Relaxed structures: Mg2PtPd3

One point defect at a time was put into Mg2PtPd3: Pt-on-Mg antisite; Pd vacancy (next to 4 Mg, 4 Pd and 4 Pt); B interstitial. The perfect cell has 36 atoms. Its lattice was held, and the atoms relaxed.

A neutral Pt-on-Mg antisite in Mg2PtPd3 (Cmmm), 36-atom cell, relaxed in r2SCAN:
36
Lattice="-6.0228 -6.1075 0 6.0228 -6.1075 0 -4.0152 0 7.5495" pbc="T T T"
Mg 4.009 -8.022 0.004
Pt -2.016 -6.141 0
Pt 2.008 -6.121 0
Mg -4.015 -4.192 0
Mg 0.072 -4.143 0.009
Pt 2.008 -2.063 0
Pt 0.009 -0.033 0
Pd -0.009 -10.148 1.857
Pd -2.016 -8.164 1.908
Pd 2.003 -8.174 1.892
Pd -4.015 -6.132 1.873
Pd -0.002 -6.099 1.881
Pd 4.019 -6.092 1.873
Pd -2.006 -4.044 1.86
Pd 2.014 -4.042 1.944
Pd 0.011 -2.057 1.904
Mg -2.01 -1.905 3.746
Mg -1.996 -10.302 3.796
Mg -4.013 -8.013 3.803
Mg 0 -8.007 3.775
Pt -6.023 -6.088 3.775
Pt -2.011 -6.088 3.779
Pt 2.011 -6.088 3.771
Mg -4.027 -4.194 3.754
Mg 0 -4.183 3.775
Pd -6.034 -8.164 5.646
Pd -2.014 -4.042 5.606
Pd -4.007 -2.057 5.642
Pd -4.017 -10.152 5.689
Pd -2.003 -8.174 5.658
Pd -8.03 -6.132 5.677
Pd -4.019 -6.092 5.676
Pd 0.002 -6.099 5.669
Pd -6.014 -4.041 5.692
Mg -4.009 -8.022 7.545
Mg -0.072 -4.143 7.54

A neutral Pt-on-Mg antisite in Mg2PtPd3 (Cmmm), 36-atom cell, relaxed in PBEsol:
36
Lattice="-5.9882 -6.0505 0 5.9882 -6.0505 0 -3.9921 0 7.5431" pbc="T T T"
Mg 3.987 -7.957 0.002
Pt -2.011 -6.084 0
Pt 1.996 -6.067 0
Mg -3.992 -4.146 0
Mg 0.061 -4.103 0.006
Pt 1.996 -2.025 0
Pt 0.015 -0.034 0
Pd -0.006 -10.063 1.862
Pd -2.01 -8.079 1.898
Pd 1.993 -8.089 1.89
Pd -3.992 -6.071 1.875
Pd -0.004 -6.042 1.879
Pd 3.997 -6.039 1.871
Pd -1.995 -4.016 1.864
Pd 2 -4.01 1.923
Pd 0.016 -2.03 1.893
Mg -1.997 -1.896 3.745
Mg -1.987 -10.197 3.784
Mg -3.991 -7.947 3.798
Mg 0 -7.94 3.772
Pt -5.988 -6.037 3.772
Pt -1.998 -6.031 3.779
Pt 1.998 -6.031 3.764
Mg -4.001 -4.147 3.759
Mg 0 -4.138 3.772
Pd -6.004 -8.08 5.65
Pd -2 -4.01 5.62
Pd -3.978 -2.028 5.645
Pd -3.993 -10.066 5.679
Pd -1.993 -8.089 5.653
Pd -7.985 -6.071 5.668
Pd -3.997 -6.039 5.672
Pd 0.004 -6.042 5.664
Pd -5.982 -4.013 5.681
Mg -3.987 -7.957 7.541
Mg -0.061 -4.103 7.537

A neutral Pd vacancy (next to 4 Mg, 4 Pd and 4 Pt) in Mg2PtPd3 (Cmmm), 36-atom cell, relaxed in r2SCAN:
{"group": "C2/m", "cell": {"a": 12.046, "b": 12.215, "c": 8.551, "beta": 118.01}, "sites": [["Mg", "8j", 0.0769, 0.1461, 0.2322], ["Mg", "8j", 0.0782, 0.3411, 0.7463], ["Mg", "8j", 0.2479, 0.343, 0.2522], ["Pd", "2d", 0, 0.5, 0.5], ["Pd", "4g", 0, 0.3283, 0], ["Pd", "4h", 0, 0.1674, 0.5], ["Pd", "4i", 0.1626, 0.5, 0.9971], ["Pd", "4i", 0.1634, 0, 0.4939], ["Pd", "8j", 0.1694, 0.3299, 0.5051], ["Pd", "8j", 0.171, 0.1677, 0.0017], ["Pt", "4i", 0.0858, 0.5, 0.2536], ["Pt", "4i", 0.0894, 0, 0.757], ["Pt", "4i", 0.2478, 0.5, 0.753]]}

A neutral Pd vacancy (next to 4 Mg, 4 Pd and 4 Pt) in Mg2PtPd3 (Cmmm), 36-atom cell, relaxed in PBEsol:
{"group": "C2/m", "cell": {"a": 11.976, "b": 12.101, "c": 8.534, "beta": 117.89}, "sites": [["Mg", "8j", 0.0767, 0.1461, 0.2316], ["Mg", "8j", 0.0782, 0.3404, 0.7465], ["Mg", "8j", 0.2477, 0.3421, 0.2521], ["Pd", "2d", 0, 0.5, 0.5], ["Pd", "4g", 0, 0.329, 0], ["Pd", "4h", 0, 0.1667, 0.5], ["Pd", "4i", 0.1627, 0.5, 0.9975], ["Pd", "4i", 0.1641, 0, 0.4943], ["Pd", "8j", 0.1693, 0.3305, 0.5046], ["Pd", "8j", 0.1714, 0.1669, 0.0015], ["Pt", "4i", 0.0853, 0.5, 0.2532], ["Pt", "4i", 0.0896, 0, 0.7555], ["Pt", "4i", 0.2468, 0.5, 0.7524]]}

A neutral B interstitial in Mg2PtPd3 (Cmmm), 36-atom cell, relaxed in r2SCAN:
{"group": "C2/m", "cell": {"a": 12.046, "b": 12.215, "c": 8.551, "beta": 118.01}, "sites": [["B", "2a", 0, 0, 0], ["Mg", "4g", 0, 0.1838, 0], ["Mg", "4h", 0, 0.3448, 0.5], ["Mg", "8j", 0.1675, 0.1599, 0.5042], ["Mg", "8j", 0.1699, 0.3459, 0.001], ["Pd", "4i", 0.0867, 0.5, 0.7518], ["Pd", "4i", 0.0887, 0, 0.2643], ["Pd", "4i", 0.2477, 0, 0.7491], ["Pd", "8j", 0.0813, 0.1715, 0.7472], ["Pd", "8j", 0.0837, 0.3349, 0.2521], ["Pd", "8j", 0.2496, 0.1707, 0.2512], ["Pt", "2b", 0, 0.5, 0], ["Pt", "2c", 0, 0, 0.5], ["Pt", "4i", 0.1639, 0, 0.998], ["Pt", "4i", 0.166, 0.5, 0.5001]]}

A neutral B interstitial in Mg2PtPd3 (Cmmm), 36-atom cell, relaxed in PBEsol:
{"group": "C2/m", "cell": {"a": 11.976, "b": 12.101, "c": 8.534, "beta": 117.89}, "sites": [["B", "2a", 0, 0, 0], ["Mg", "4g", 0, 0.184, 0], ["Mg", "4h", 0, 0.344, 0.5], ["Mg", "8j", 0.1674, 0.1605, 0.5039], ["Mg", "8j", 0.1697, 0.3452, 0.0008], ["Pd", "4i", 0.0862, 0.5, 0.7511], ["Pd", "4i", 0.0882, 0, 0.2635], ["Pd", "4i", 0.2477, 0, 0.7488], ["Pd", "8j", 0.0814, 0.1706, 0.7476], ["Pd", "8j", 0.0838, 0.3356, 0.2524], ["Pd", "8j", 0.2495, 0.17, 0.251], ["Pt", "2b", 0, 0.5, 0], ["Pt", "2c", 0, 0, 0.5], ["Pt", "4i", 0.1649, 0, 0.9984], ["Pt", "4i", 0.1664, 0.5, 0.5005]]}
